Computed properties of La2WO6 (C2/m)

This crystal was built from Bi2WO6 (C2/m) by replacing Bi by La.

Method
VASP relaxed the cell in PBEsol, with PBE PAW potentials (O, La, W_sv), a 520 eV cutoff, Gaussian smearing of 0.02 eV, at least 30 steps in each loop of a response to a field. That geometry also served for the hybrid HSE06 (VASP). A copy was also relaxed with the machine-learned potential PET-OMat-S.

Computing times, on virtual CPUs of a shared Intel Xeon server
Method | k-points | One run
PBEsol (VASP) | 6×3×6 | 5.6 min on 4 CPUs
r2SCAN (VASP) | 6×3×6 | 8.1 min on 4 CPUs
mTASK (VASP) | 6×3×6 | 9.9 min on 4 CPUs
M06 (VASP) | 3×2×3 | 19 min on 16 CPUs
HSE06 (VASP) | 3×2×3 | 9.9 min on 16 CPUs
PET-OMat-S | n/a | under 1 s on 1 CPU
One run is the wall time to compute the 18-atom cell from scratch, at fixed geometry with those k-points, plus any analysis of its bands, orbitals and charges, which differs between methods.

Spin-orbit coupling is left out of the properties listed below, though the crystal holds W.

Structure
The crystal is monoclinic, C2/m (No. 12), with a = 16.270 Å, b = 3.863 Å, c = 8.318 Å, β = 100.9°. Its sites are O 4i (0.0053, 0, 0.684), 4i (0.2323, 0, 0.366), 4i (0.7497, 0, 0.122), 4i (0.3942, 0, 0.166), 4i (0.4231, 0, 0.488), 4i (0.5720, 0, 0.167); W 4i (0.4970, 0, 0.300); La 4i (0.1676, 0, 0.082), 4i (0.1785, 0, 0.609). W has 6 O at 1.80 to 2.15 Å.

Properties
Band gap (eV): PBEsol gives 1.95, HSE06 gives 3.09
Formation energy (eV/atom): PBEsol gives −3.086
Volume per atom (Å³): PBEsol gives 14.26, PET-OMat-S gives 15.04
Bulk modulus (GPa): PET-OMat-S gives 109
Harmonic-mean electron mass (m_e): PBEsol gives 2.503

In PBEsol the gap is nearly direct; the valence edge is mainly O p; the conduction edge is mainly W d. M06 typically makes a semiconductor's gap 0.5 eV too wide. The hybrid M06 in the program VASP disagrees on the band gap, giving 3.91 eV.

Stability
At 0 K, PET-OMat-S finds it unstable, with imaginary vibration in a supercell of 36 atoms (down to 78i cm⁻¹).